CuFeBr2I2 (P1)

The starting structure is a calculated one from the Open Quantum Materials Database.

How was it computed?
We optimised the atoms and lattice with plane-wave HSE06 in our DFT code. We then ran PBEsol+U (VASP; U = 5.3 eV on Fe d, U = 4 eV on Cu d) on the result. For comparison we relaxed it with r2SCAN (our DFT code).

Computing times, on virtual CPUs of a shared AMD EPYC server
Method | k-points | One run
HSE06 (our DFT code) | 4×4×2 | 2.6 min on 6 CPUs
r2SCAN (our DFT code) | 4×4×2 | 2.1 min on 2 CPUs
PBEsol+U (VASP) | 4×4×2 | not given
r2SCAN+rVV10 (our DFT code) | 4×4×2 | 91 s on 2 CPUs
mTASK (VASP) | 4×4×2 | not given
HSE03 (our DFT code) | 3×3×2 | 2.8 min on 4 CPUs
G0W0@r2SCAN (VASP) | 2×2×1 | not given
One run is the wall time to compute the 12-atom cell from scratch, at fixed geometry with those k-points, plus any analysis of its bands, orbitals and charges, which differs between methods. Semilocal runs correct the energies, forces and stresses of HSE03 (our DFT code) for a coarse k-mesh, and a single run's time leaves them out.

Spin-orbit coupling is left out of the properties listed below, though the crystal holds I. The formation energy's elemental references include the Br2 molecule and the I2 molecule. Bulk CuFeBr2I2 was computed with one antiparallel order, which can lower its symmetry. At its relaxed geometry under PBEsol, the parallel order ends about 50 meV per magnetic atom higher, and no other order was tried.

What does the calculation predict?
Property | HSE06 | r2SCAN | PBEsol+U
Band gap (eV) | 2.02 | 0.85 | 1.09
Formation energy (eV/atom) | −0.656 | −0.622 | n/a
Volume per atom (Å³) | 36.86 | 33.66 | n/a
Harmonic-mean hole mass (m_e) | 2.18 | n/a | n/a

PBEsol in our DFT code disagrees on the harmonic-mean hole mass, giving 1.19 m_e. Local-orbital LDA in the program CP2K has no result, as it didn't converge within the allowed steps. PBEsol+DMFT in the program w2dynamics has no result, as it moved more charge than its fixed density allows.

What is known of its stability?
At 0 K, PBEsol in our DFT code finds no imaginary vibration at the zone centre.

Where are the atoms?
Triclinic, P1 (No. 1), with a = 6.307 Å, b = 6.342 Å, c = 6.948 Å, α = 115.0°, β = 115.4°, γ = 90.7°
Fe (0.236, 0.759, 0.499)
Cu (0.000, 0.009, 0.001)
Br (0.126, 0.677, 3/4), (0.913, 0.861, 0.246)
I (0.349, 0.392, 0.254), (0.608, 0.108, 0.749)